Relaxed structures: Ca6As3O2

One point defect at a time was put into Ca6As3O2: As vacancy (8-fold site); Ca interstitial. The perfect cell has 33 atoms. Its lattice was held, and the atoms relaxed.

Ca6As3O2 (I4/mmm), relaxed in r2SCAN:
{"group": "I4/mmm", "cell": {"a": 4.58, "c": 23.487}, "sites": [["As", "2a", 0, 0, 0], ["As", "4e", 0, 0, 0.1758], ["Ca", "4e", 0, 0, 0.3038], ["Ca", "8g", 0, 0.5, 0.083], ["O", "4e", 0, 0, 0.3995]]}

Ca6As3O2 (I4/mmm), relaxed in PBEsol:
{"group": "I4/mmm", "cell": {"a": 4.543, "c": 23.273}, "sites": [["As", "2a", 0, 0, 0], ["As", "4e", 0, 0, 0.1754], ["Ca", "4e", 0, 0, 0.3035], ["Ca", "8g", 0, 0.5, 0.0831], ["O", "4e", 0, 0, 0.3993]]}

A neutral As vacancy (8-fold site) in Ca6As3O2 (I4/mmm), 33-atom cell, relaxed in r2SCAN:
{"group": "Fmmm", "cell": {"a": 6.477, "b": 19.431, "c": 23.487}, "sites": [["As", "8h", 0, 0.1588, 0.5], ["As", "8i", 0, 0, 0.1705], ["As", "16m", 0, 0.1679, 0.3228], ["Ca", "8i", 0, 0, 0.2983], ["Ca", "16j", 0.25, 0.25, 0.0814], ["Ca", "16m", 0, 0.1731, 0.1976], ["Ca", "32p", 0.2396, 0.0874, 0.4068], ["O", "8i", 0, 0, 0.3962], ["O", "16m", 0, 0.1666, 0.0992]]}

A neutral As vacancy (8-fold site) in Ca6As3O2 (I4/mmm), 33-atom cell, relaxed in PBEsol:
{"group": "Fmmm", "cell": {"a": 6.425, "b": 19.276, "c": 23.273}, "sites": [["As", "8h", 0, 0.1593, 0.5], ["As", "8i", 0, 0, 0.1707], ["As", "16m", 0, 0.1679, 0.3231], ["Ca", "8i", 0, 0, 0.2984], ["Ca", "16j", 0.25, 0.25, 0.0815], ["Ca", "16m", 0, 0.1725, 0.1977], ["Ca", "32p", 0.2402, 0.0871, 0.4075], ["O", "8i", 0, 0, 0.3964], ["O", "16m", 0, 0.1665, 0.0994]]}

A neutral Ca interstitial in Ca6As3O2 (I4/mmm), 33-atom cell, relaxed in r2SCAN:
{"group": "F222", "cell": {"a": 6.477, "b": 19.431, "c": 23.487}, "sites": [["As", "4d", 0.25, 0.25, 0.75], ["As", "8h", 0.25, 0.25, 0.5754], ["As", "8i", 0.25, 0.0816, 0.25], ["As", "16k", 0.2415, 0.0859, 0.0718], ["Ca", "4a", 0, 0, 0], ["Ca", "8g", 0, 0, 0.164], ["Ca", "8g", 0, 0, 0.3317], ["Ca", "8h", 0.25, 0.25, 0.0555], ["Ca", "16k", 0.0034, 0.1659, 0.8335], ["Ca", "16k", 0.007, 0.1679, 0.3271], ["Ca", "16k", 0.1991, 0.1014, 0.558], ["O", "8h", 0.25, 0.25, 0.1516], ["O", "16k", 0.2418, 0.0847, 0.6507]]}

A neutral Ca interstitial in Ca6As3O2 (I4/mmm), 33-atom cell, relaxed in PBEsol:
{"group": "F222", "cell": {"a": 6.425, "b": 19.276, "c": 23.273}, "sites": [["As", "4d", 0.25, 0.25, 0.75], ["As", "8h", 0.25, 0.25, 0.5757], ["As", "8i", 0.25, 0.0815, 0.25], ["As", "16k", 0.2412, 0.0861, 0.0722], ["Ca", "4a", 0, 0, 0], ["Ca", "8g", 0, 0, 0.1639], ["Ca", "8g", 0, 0, 0.3319], ["Ca", "8h", 0.25, 0.25, 0.0553], ["Ca", "16k", 0.0036, 0.1659, 0.8334], ["Ca", "16k", 0.0071, 0.1679, 0.3273], ["Ca", "16k", 0.1996, 0.1013, 0.5577], ["O", "8h", 0.25, 0.25, 0.1514], ["O", "16k", 0.2419, 0.0847, 0.6506]]}
